Relaxed structures from a DFT study of P on Si's site in Si2ON2 (Cmc21)

They can include metastable forms and reference structures, such as a clean host or a free molecule. Learned potentials proposed many of the starting structures, and made any amorphous part.

A periodic cell (N32O16PSi31, net moment 1 μB), relaxed in HSE06:
80
Lattice="8.8846 -5.5009 0 -8.8846 -5.5009 0 0 -5.5009 -9.712" pbc="T T T"
Si -2.904 -12.88 -9.695
Si -1.562 -10.153 -9.703
Si -2.893 -7.423 -9.704
Si 7.288 -10.15 -9.607
O 4.396 -12.706 -9.511
O -4.477 -12.534 -9.468
O 0.017 -9.854 -9.486
O -0.078 -15.435 -8.997
N 2.405 -14.485 -9
N 1.95 -11.69 -8.988
N -7.018 -11.619 -9.044
N 2.483 -8.897 -8.991
N -2.548 -14.387 -8.933
N -1.961 -11.652 -8.941
N 6.818 -11.655 -8.915
N -2.469 -8.911 -8.939
Si -1.572 -11.807 -7.274
Si 1.576 -11.828 -7.314
Si -6.043 -9.108 -7.322
Si -2.88 -9.073 -7.278
Si 2.85 -9.052 -7.318
Si 5.992 -9.041 -7.256
Si -1.624 -6.314 -7.269
Si 1.508 -6.305 -7.337
O 0.002 -12.129 -7.057
O -4.462 -9.413 -7.111
O -0.049 -6.658 -7.066
O 4.417 -9.345 -7.03
N 2.496 -13.088 -6.574
N -6.959 -10.332 -6.552
N 1.951 -10.318 -6.57
N 2.459 -7.542 -6.579
N -2.482 -13.044 -6.504
N -1.958 -10.306 -6.504
N 6.893 -10.306 -6.507
N -2.518 -7.571 -6.505
Si 1.593 -10.183 -4.892
Si -6.008 -7.452 -4.897
Si 2.87 -7.42 -4.902
Si 1.57 -4.689 -4.877
Si -1.578 -4.647 -4.851
Si -1.554 -10.144 -4.839
Si -2.867 -7.41 -4.833
Si 6.028 -7.377 -4.834
O 0.027 -9.848 -4.629
O -4.447 -7.126 -4.615
O 4.441 -7.08 -4.647
O 0.003 -4.356 -4.629
N 1.952 -11.706 -4.157
N -1.947 -11.634 -4.054
N -6.365 -8.962 -4.132
N -2.445 -8.897 -4.061
N 2.536 -8.946 -4.149
N 6.436 -8.878 -4.087
N 1.932 -6.201 -4.128
N -1.974 -6.144 -4.085
Si 2.927 -9.091 -2.473
Si -7.24 -6.345 -2.474
Si 1.557 -6.349 -2.459
Si 2.909 -3.618 -2.458
Si -2.828 -9.061 -2.39
Si -1.589 -6.3 -2.418
Si 7.369 -6.276 -2.387
Si -2.808 -3.521 -2.421
O 0.062 -12.085 -2.188
O -4.4 -9.44 -2.2
O 4.505 -9.286 -2.206
O -0.017 -6.635 -2.201
N 2.187 -10.422 -1.693
N -6.367 -7.615 -1.717
N 2.447 -7.613 -1.71
N -2.518 -7.533 -1.651
N -1.934 -4.79 -1.661
N 1.971 -4.849 -1.699
N -1.853 -10.262 -1.603
N 6.454 -7.528 -1.642
P 1.42 -10.125 -0.073
Si 2.819 -7.463 -0.048
Si 1.586 -4.671 -0.032
Si 2.85 -1.881 -0.049

A periodic cell (N32O16PSi31, net moment 1 μB), relaxed in DD-RSH-CAM:
80
Lattice="8.8846 -5.5009 0 -8.8846 -5.5009 0 0 -5.5009 -9.712" pbc="T T T"
Si -2.903 -12.892 -9.694
Si -1.569 -10.165 -9.7
Si -2.886 -7.434 -9.701
Si 7.275 -10.164 -9.609
O 4.405 -12.767 -9.545
O -4.481 -12.602 -9.504
O 0.013 -9.927 -9.522
O -0.079 -15.489 -9.056
N 2.392 -14.48 -8.975
N 1.99 -11.685 -8.972
N -6.994 -11.595 -9.032
N 2.443 -8.888 -8.976
N -2.517 -14.384 -8.923
N 6.79 -11.655 -8.903
N -2 -11.647 -8.928
N -2.435 -8.905 -8.924
Si -1.576 -11.8 -7.273
Si 1.582 -11.819 -7.309
Si -6.038 -9.093 -7.308
Si -2.873 -9.063 -7.273
Si 2.847 -9.041 -7.313
Si 5.997 -9.034 -7.257
Si -1.624 -6.306 -7.266
Si 1.513 -6.293 -7.33
O 0.003 -12.06 -7.096
O -4.457 -9.345 -7.132
O 4.419 -9.279 -7.069
O -0.047 -6.596 -7.091
N 2.46 -13.092 -6.55
N 1.988 -10.324 -6.555
N 2.429 -7.546 -6.564
N -2.446 -13.054 -6.494
N -6.923 -10.334 -6.538
N -1.991 -10.315 -6.492
N 6.865 -10.311 -6.498
N -2.481 -7.576 -6.492
Si 1.597 -10.19 -4.888
Si -6.015 -7.457 -4.886
Si 2.868 -7.427 -4.897
Si 1.573 -4.698 -4.872
Si -1.559 -10.16 -4.837
Si -2.863 -7.425 -4.831
Si 6.033 -7.393 -4.835
Si -1.582 -4.661 -4.849
O 0.023 -9.917 -4.669
O -4.444 -7.198 -4.651
O 4.445 -7.148 -4.685
O 0 -4.429 -4.665
N 1.987 -11.694 -4.139
N -6.406 -8.952 -4.115
N -2.415 -8.897 -4.052
N 2.495 -8.935 -4.131
N 6.469 -8.878 -4.076
N 1.974 -6.192 -4.109
N -2.008 -6.143 -4.074
N -1.977 -11.636 -4.046
Si 2.921 -9.083 -2.467
Si -7.238 -6.33 -2.465
Si 2.896 -3.601 -2.451
Si -2.83 -9.052 -2.392
Si -1.59 -6.294 -2.417
Si 1.567 -6.34 -2.449
Si 7.361 -6.272 -2.388
Si -2.809 -3.518 -2.42
O 4.501 -9.222 -2.255
O 0.06 -12.012 -2.221
O -4.409 -9.363 -2.23
O -0.013 -6.567 -2.238
N 2.225 -10.427 -1.683
N -6.413 -7.617 -1.697
N 2.425 -7.618 -1.691
N 2.003 -4.854 -1.681
N -1.903 -10.278 -1.595
N -2.48 -7.543 -1.638
N 6.485 -7.54 -1.63
N -1.973 -4.8 -1.648
P 1.43 -10.113 -0.068
Si 2.825 -7.471 -0.038
Si 1.589 -4.682 -0.025
Si 2.837 -1.885 -0.042

A periodic cell (N32O16PSi31, charge +1), relaxed in HSE06:
80
Lattice="8.8846 -5.5009 0 -8.8846 -5.5009 0 0 -5.5009 -9.712" pbc="T T T"
O 0.081 -15.448 -9.517
O -4.42 -12.633 -9.466
O 0 -9.853 -9.491
O 4.42 -12.691 -9.449
N 2.406 -14.46 -8.984
N -2.405 -14.413 -8.95
N -1.945 -11.667 -8.953
N 1.956 -11.663 -8.953
N 6.909 -11.671 -8.962
N -6.896 -11.609 -8.975
N -2.475 -8.923 -8.955
N 2.459 -8.89 -8.951
Si -1.578 -11.814 -7.281
Si 1.571 -11.8 -7.282
Si -6.042 -9.073 -7.275
Si -2.877 -9.075 -7.294
Si 2.876 -9.059 -7.289
Si 6.041 -9.069 -7.288
Si -1.594 -6.328 -7.289
Si 1.563 -6.312 -7.271
O -4.467 -9.379 -7.122
O 4.455 -9.36 -7.102
O -0.006 -6.638 -7.123
O 0.001 -12.1 -7.045
N -2.474 -13.072 -6.524
N 2.472 -13.065 -6.535
N -6.955 -10.311 -6.526
N -1.985 -10.321 -6.521
N 1.976 -10.307 -6.519
N 6.932 -10.326 -6.526
N -2.497 -7.574 -6.53
N 2.485 -7.553 -6.532
Si -1.59 -10.168 -4.857
Si 1.563 -10.155 -4.858
Si -6.018 -7.404 -4.858
Si -2.871 -7.417 -4.859
Si 2.861 -7.405 -4.854
Si 6.014 -7.422 -4.859
Si -1.583 -4.668 -4.854
Si 1.56 -4.652 -4.848
O -0.012 -9.865 -4.635
O -4.446 -7.101 -4.637
O 4.437 -7.118 -4.631
O -0.011 -4.349 -4.62
N -1.963 -11.675 -4.097
N 1.967 -11.647 -4.076
N -6.404 -8.907 -4.1
N -2.496 -8.92 -4.098
N 2.458 -8.907 -4.081
N 6.383 -8.926 -4.098
N -1.955 -6.175 -4.102
N 1.952 -6.157 -4.1
Si -2.864 -9.062 -2.43
Si 2.875 -9.046 -2.426
Si -7.321 -6.335 -2.423
Si -1.576 -6.315 -2.433
Si 1.564 -6.303 -2.434
Si 7.297 -6.323 -2.434
Si -2.875 -3.574 -2.43
Si 2.877 -3.567 -2.435
O -0.006 -12.112 -2.177
O -4.438 -9.371 -2.187
O 4.43 -9.39 -2.186
O -0.002 -6.62 -2.191
N -1.938 -10.309 -1.677
N -6.387 -7.555 -1.671
N -2.481 -7.564 -1.671
N 2.475 -7.557 -1.671
N 6.377 -7.562 -1.675
N -1.961 -4.814 -1.672
N 1.962 -4.806 -1.671
N 1.967 -10.316 -1.591
Si -2.835 -7.416 -0.001
Si 2.845 -7.406 -0.013
P -7.282 -4.69 -0.001
Si -1.572 -4.666 -0.006
Si 1.569 -4.654 -0.007
Si 7.311 -4.688 -0.015
Si -2.877 -1.933 -0.003
Si 2.902 -1.921 -0.015

A periodic cell (N32O16PSi31, atomic moments summing to 0.6 μB), relaxed in HSE06:
80
Lattice="8.8846 -5.5009 0 -8.8846 -5.5009 0 0 -5.5009 -9.712" pbc="T T T"
Si -2.903 -12.882 -9.693
Si -1.564 -10.156 -9.702
Si -2.89 -7.426 -9.702
Si 7.286 -10.153 -9.606
O 4.397 -12.72 -9.52
O -4.478 -12.547 -9.475
O 0.017 -9.869 -9.495
O -0.076 -15.447 -9.007
N 2.398 -14.485 -8.996
N 1.962 -11.689 -8.986
N -7.011 -11.614 -9.043
N 2.473 -8.896 -8.988
N -2.537 -14.385 -8.93
N -1.971 -11.65 -8.937
N 6.807 -11.653 -8.912
N -2.458 -8.909 -8.935
Si -1.575 -11.804 -7.272
Si 1.579 -11.826 -7.315
Si -6.044 -9.106 -7.321
Si -2.878 -9.07 -7.277
Si 2.847 -9.049 -7.317
Si 5.995 -9.038 -7.255
Si -1.627 -6.311 -7.268
Si 1.51 -6.303 -7.338
O 0.003 -12.116 -7.065
O -4.461 -9.401 -7.118
O -0.049 -6.645 -7.074
O 4.418 -9.331 -7.039
N 2.487 -13.09 -6.571
N 1.961 -10.32 -6.566
N 2.45 -7.543 -6.576
N -2.472 -13.045 -6.5
N -6.949 -10.335 -6.549
N -1.968 -10.307 -6.501
N 6.884 -10.307 -6.504
N -2.508 -7.573 -6.501
Si 1.596 -10.186 -4.892
Si -6.011 -7.456 -4.897
Si 2.868 -7.424 -4.902
Si 1.572 -4.692 -4.877
Si -1.581 -4.65 -4.85
Si -1.557 -10.148 -4.838
Si -2.864 -7.413 -4.832
Si 6.03 -7.38 -4.832
O 4.441 -7.093 -4.656
O 0.026 -9.863 -4.637
O -4.447 -7.141 -4.623
O 0.003 -4.371 -4.638
N 1.962 -11.705 -4.155
N -6.375 -8.961 -4.128
N -2.435 -8.895 -4.057
N 2.527 -8.946 -4.145
N 6.447 -8.877 -4.084
N 1.942 -6.201 -4.126
N -1.985 -6.142 -4.081
N -1.958 -11.632 -4.049
Si 2.923 -9.089 -2.472
Si -7.237 -6.342 -2.473
Si 1.56 -6.346 -2.459
Si 2.907 -3.615 -2.457
Si -2.826 -9.057 -2.389
Si -1.591 -6.297 -2.417
Si 7.366 -6.274 -2.386
Si -2.806 -3.517 -2.42
O 0.063 -12.07 -2.196
O -4.4 -9.428 -2.207
O 4.503 -9.27 -2.216
O -0.017 -6.621 -2.209
N 2.195 -10.422 -1.688
N -6.378 -7.616 -1.714
N 2.436 -7.615 -1.707
N 1.981 -4.851 -1.696
N -1.945 -4.791 -1.658
N -1.862 -10.263 -1.6
N -2.508 -7.534 -1.646
N 6.464 -7.53 -1.638
P 1.423 -10.124 -0.072
Si 2.818 -7.467 -0.047
Si 1.589 -4.674 -0.031
Si 2.846 -1.883 -0.049

A periodic cell (N32O16PSi31, charge -1), relaxed in HSE06:
80
Lattice="8.8846 -5.5009 0 -8.8846 -5.5009 0 0 -5.5009 -9.712" pbc="T T T"
Si 7.272 -10.266 -9.686
Si 1.606 -10.119 -9.709
Si -2.881 -7.483 -9.702
Si 2.904 -7.361 -9.657
O -4.357 -12.687 -9.525
O 0.016 -9.838 -9.496
O 0.005 -15.729 -9.389
O 4.435 -12.699 -9.435
N 2.277 -14.343 -9.013
N -1.903 -11.707 -8.955
N 1.97 -11.623 -8.954
N -2.48 -8.976 -8.953
N 2.554 -8.938 -8.955
N -2.413 -14.457 -8.934
N -6.783 -11.688 -8.894
N 6.853 -11.731 -8.918
Si -6.129 -9.107 -7.369
Si 1.597 -6.321 -7.362
Si -1.567 -11.836 -7.279
Si 1.598 -11.798 -7.282
Si -2.93 -9.11 -7.299
Si 6.045 -9.102 -7.273
Si 2.884 -9.045 -7.278
Si -1.563 -6.38 -7.268
O -4.523 -9.379 -7.191
O 0.004 -6.675 -7.057
O 0.014 -12.075 -7.038
O 4.468 -9.368 -7.042
N -2.434 -13.107 -6.514
N 2.462 -13.08 -6.534
N -2.031 -10.357 -6.514
N 6.93 -10.366 -6.514
N -6.986 -10.31 -6.523
N 2 -10.315 -6.505
N -2.504 -7.621 -6.52
N 2.472 -7.572 -6.495
Si -1.579 -10.194 -4.861
Si -2.879 -7.453 -4.854
Si -6.044 -7.401 -4.855
Si 2.878 -7.399 -4.866
Si 6.034 -7.447 -4.853
Si -1.572 -4.706 -4.851
Si 1.576 -4.652 -4.863
Si 1.592 -10.154 -4.841
O -0.003 -9.864 -4.667
O -4.451 -7.128 -4.635
O 4.467 -7.115 -4.632
O -0.008 -4.381 -4.588
N -1.936 -11.704 -4.089
N -2.487 -8.956 -4.091
N 6.395 -8.958 -4.093
N -6.425 -8.892 -4.087
N 2.494 -8.892 -4.097
N -1.958 -6.211 -4.096
N 2.009 -6.133 -4.098
N 1.978 -11.635 -4.04
Si -2.854 -9.093 -2.42
Si 2.879 -9.033 -2.438
Si 7.317 -6.358 -2.417
Si -1.533 -6.346 -2.437
Si 1.629 -6.261 -2.44
Si -2.873 -3.614 -2.425
Si 2.87 -3.497 -2.417
Si -7.305 -6.244 -2.333
O 0.004 -12.139 -2.173
O 4.434 -9.432 -2.196
O -4.437 -9.348 -2.205
O 0.053 -6.581 -2.24
N -1.975 -10.362 -1.65
N 1.822 -10.157 -1.669
N -2.397 -7.613 -1.669
N 6.392 -7.607 -1.664
N 2.597 -7.482 -1.704
N -1.954 -4.854 -1.668
N 1.972 -4.762 -1.669
N -6.356 -7.501 -1.648
P 0.996 -9.222 -0.419
Si -2.801 -7.461 -0.005
Si 2.857 -7.366 -0.001
Si -1.548 -4.697 -0.002

A periodic cell (N32O16PSi31, charge +1), relaxed in DD-RSH-CAM:
80
Lattice="8.8846 -5.5009 0 -8.8846 -5.5009 0 0 -5.5009 -9.712" pbc="T T T"
Si -2.838 -12.929 -9.711
P -7.281 -10.198 -9.707
Si -2.871 -7.438 -9.71
O 0.091 -15.498 -9.534
O -4.428 -12.693 -9.506
O 4.421 -12.742 -9.495
O 0 -9.918 -9.527
N 2.382 -14.464 -8.974
N -6.88 -11.601 -8.966
N -2.384 -14.411 -8.938
N -1.985 -11.662 -8.943
N 1.989 -11.664 -8.942
N 6.888 -11.663 -8.949
N -2.444 -8.915 -8.942
N 2.431 -8.887 -8.937
Si -1.585 -11.805 -7.281
Si 1.574 -11.796 -7.28
Si -6.04 -9.068 -7.271
Si -2.873 -9.064 -7.29
Si 2.872 -9.053 -7.284
Si 6.039 -9.059 -7.284
Si -1.595 -6.317 -7.283
Si 1.567 -6.303 -7.266
O -0.002 -12.042 -7.089
O -4.465 -9.316 -7.138
O 4.452 -9.302 -7.124
O -0.005 -6.57 -7.135
N -2.447 -13.075 -6.512
N 2.442 -13.074 -6.524
N -6.918 -10.317 -6.512
N -2.014 -10.325 -6.511
N 2.003 -10.316 -6.508
N 6.897 -10.328 -6.514
N -2.465 -7.577 -6.517
N 2.455 -7.559 -6.519
Si -1.59 -10.177 -4.857
Si 1.57 -10.168 -4.854
Si -6.023 -7.414 -4.855
Si -2.867 -7.426 -4.855
Si 6.018 -7.427 -4.856
Si -1.587 -4.676 -4.852
Si 2.858 -7.416 -4.85
Si 1.567 -4.663 -4.844
O -0.007 -9.928 -4.671
O -4.447 -7.164 -4.67
O 4.436 -7.179 -4.664
O -0.008 -4.412 -4.658
N -1.993 -11.667 -4.084
N 1.996 -11.646 -4.063
N -6.435 -8.902 -4.086
N -2.459 -8.915 -4.086
N 2.431 -8.906 -4.068
N 6.418 -8.918 -4.087
N -1.99 -6.166 -4.089
N 1.985 -6.153 -4.087
Si -2.857 -9.054 -2.428
Si 2.868 -9.037 -2.422
Si -7.316 -6.327 -2.418
Si -1.584 -6.305 -2.43
Si 1.568 -6.296 -2.432
Si 7.295 -6.31 -2.43
Si -2.869 -3.561 -2.428
Si 2.873 -3.562 -2.431
O -0.004 -12.049 -2.215
O -4.436 -9.312 -2.228
O 4.43 -9.326 -2.226
O -0.004 -6.556 -2.232
N -1.965 -10.312 -1.656
N -6.421 -7.564 -1.657
N -2.449 -7.57 -1.658
N 2.44 -7.565 -1.658
N 6.412 -7.566 -1.66
N -1.995 -4.819 -1.659
N 1.993 -4.815 -1.658
N 1.988 -10.317 -1.573
Si 2.844 -7.418 -0.012
Si -1.578 -4.674 -0.001
Si 1.574 -4.665 -0.002
Si 7.317 -4.691 -0.004
Si 2.888 -1.93 -0.011

A periodic cell (N32O16PSi31, atomic moments summing to 0.6 μB), relaxed in DD-RSH-CAM:
80
Lattice="8.8846 -5.5009 0 -8.8846 -5.5009 0 0 -5.5009 -9.712" pbc="T T T"
Si -2.9 -12.893 -9.695
Si -1.572 -10.166 -9.698
Si -2.885 -7.435 -9.698
Si 7.278 -10.164 -9.607
O 4.406 -12.773 -9.539
O -4.48 -12.606 -9.516
O 0.012 -9.933 -9.527
O -0.072 -15.496 -9.053
N 2.393 -14.482 -8.973
N 1.993 -11.683 -8.971
N -6.991 -11.591 -9.033
N 2.439 -8.886 -8.978
N -2.509 -14.382 -8.922
N 6.789 -11.654 -8.901
N -2.004 -11.647 -8.926
N -2.433 -8.905 -8.92
Si -1.579 -11.8 -7.272
Si 1.583 -11.818 -7.309
Si -6.037 -9.092 -7.306
Si -2.869 -9.062 -7.269
Si 2.845 -9.04 -7.317
Si 6 -9.034 -7.257
Si -1.622 -6.304 -7.265
Si 1.518 -6.292 -7.33
O 0.002 -12.057 -7.103
O -4.454 -9.336 -7.119
O 4.42 -9.275 -7.083
O -0.043 -6.592 -7.094
N 2.457 -13.092 -6.55
N 1.991 -10.323 -6.555
N 2.429 -7.548 -6.565
N -2.445 -13.055 -6.492
N -6.918 -10.335 -6.538
N -1.993 -10.317 -6.489
N 6.863 -10.312 -6.495
N -2.474 -7.576 -6.49
Si 1.597 -10.191 -4.889
Si -6.018 -7.457 -4.886
Si 2.866 -7.428 -4.898
Si 1.575 -4.7 -4.873
Si -1.562 -10.161 -4.835
Si -2.861 -7.426 -4.831
Si 6.033 -7.395 -4.834
Si -1.584 -4.662 -4.847
O 0.022 -9.923 -4.675
O -4.444 -7.204 -4.661
O 4.444 -7.154 -4.684
O 0.001 -4.435 -4.67
N 1.989 -11.693 -4.138
N -6.409 -8.952 -4.116
N 2.49 -8.934 -4.13
N 6.472 -8.878 -4.073
N 1.976 -6.192 -4.107
N -2.012 -6.143 -4.072
N -1.984 -11.636 -4.043
N -2.413 -8.897 -4.049
Si 2.916 -9.084 -2.467
Si -7.239 -6.328 -2.465
Si 2.893 -3.599 -2.453
Si -2.828 -9.052 -2.39
Si -1.591 -6.293 -2.416
Si 1.569 -6.339 -2.448
Si 7.357 -6.272 -2.387
Si -2.81 -3.518 -2.418
O 4.498 -9.218 -2.26
O 0.057 -12.007 -2.229
O -4.41 -9.356 -2.237
O -0.012 -6.561 -2.243
N 2.223 -10.427 -1.679
N -6.418 -7.617 -1.698
N 2.423 -7.619 -1.689
N 2.006 -4.853 -1.682
N -1.906 -10.279 -1.591
N -2.475 -7.544 -1.637
N 6.486 -7.541 -1.627
N -1.978 -4.801 -1.645
P 1.433 -10.111 -0.064
Si 2.824 -7.472 -0.035
Si 1.59 -4.682 -0.027
Si 2.834 -1.883 -0.045

A periodic cell (N32O16PSi31, charge -1), relaxed in DD-RSH-CAM:
80
Lattice="8.8846 -5.5009 0 -8.8846 -5.5009 0 0 -5.5009 -9.712" pbc="T T T"
Si 7.271 -10.263 -9.683
Si -1.554 -10.204 -9.711
Si 1.606 -10.136 -9.706
Si -2.871 -7.482 -9.698
Si 2.9 -7.383 -9.652
O -4.365 -12.763 -9.553
O 4.44 -12.749 -9.476
O 0.015 -9.907 -9.527
O 0.002 -15.741 -9.422
N 2.271 -14.343 -9.006
N -2.388 -14.45 -8.922
N -6.741 -11.703 -8.865
N -1.948 -11.696 -8.942
N 6.837 -11.719 -8.907
N 2.001 -11.625 -8.944
N -2.445 -8.961 -8.939
N 2.514 -8.94 -8.937
Si -6.123 -9.1 -7.365
Si 1.606 -6.318 -7.351
Si -1.574 -11.825 -7.278
Si 1.598 -11.799 -7.283
Si -2.923 -9.096 -7.296
Si 6.044 -9.089 -7.271
Si 2.875 -9.045 -7.271
Si -1.565 -6.365 -7.264
O -4.516 -9.316 -7.216
O 0.01 -12.02 -7.085
O 4.465 -9.31 -7.081
O 0.004 -6.609 -7.088
N -2.413 -13.105 -6.502
N 2.436 -13.085 -6.521
N -2.049 -10.354 -6.505
N 6.898 -10.366 -6.503
N -6.941 -10.319 -6.509
N 2.021 -10.329 -6.493
N -2.475 -7.621 -6.507
N 2.435 -7.589 -6.476
Si -1.583 -10.199 -4.857
Si 2.868 -7.416 -4.859
Si 1.583 -4.662 -4.86
Si 1.591 -10.167 -4.838
Si -2.874 -7.456 -4.849
Si 6.033 -7.453 -4.849
Si -6.045 -7.414 -4.849
Si -1.573 -4.709 -4.849
O -0.004 -9.927 -4.684
O -4.451 -7.188 -4.666
O 4.46 -7.18 -4.664
O -0.004 -4.439 -4.632
N -1.975 -11.692 -4.079
N -6.451 -8.891 -4.072
N -2.455 -8.944 -4.079
N 2.461 -8.895 -4.082
N 6.429 -8.948 -4.082
N -1.983 -6.2 -4.082
N 2.029 -6.134 -4.087
N 2.009 -11.633 -4.03
Si -2.851 -9.078 -2.417
Si 2.876 -9.022 -2.434
Si -1.538 -6.335 -2.429
Si 1.627 -6.259 -2.436
Si 7.308 -6.344 -2.417
Si -2.866 -3.6 -2.424
Si 2.867 -3.496 -2.411
O 0.047 -6.528 -2.257
Si -7.306 -6.242 -2.333
O -0.002 -12.074 -2.217
O 4.439 -9.37 -2.235
O -4.434 -9.291 -2.241
N 1.851 -10.166 -1.655
N -2.378 -7.61 -1.657
N 6.423 -7.608 -1.651
N 2.573 -7.486 -1.693
N -1.98 -4.854 -1.657
N 2 -4.773 -1.657
N -2 -10.359 -1.64
N -6.393 -7.513 -1.633
P 1.01 -9.255 -0.412
Si -2.805 -7.468 -0.001
Si 2.862 -7.376 0
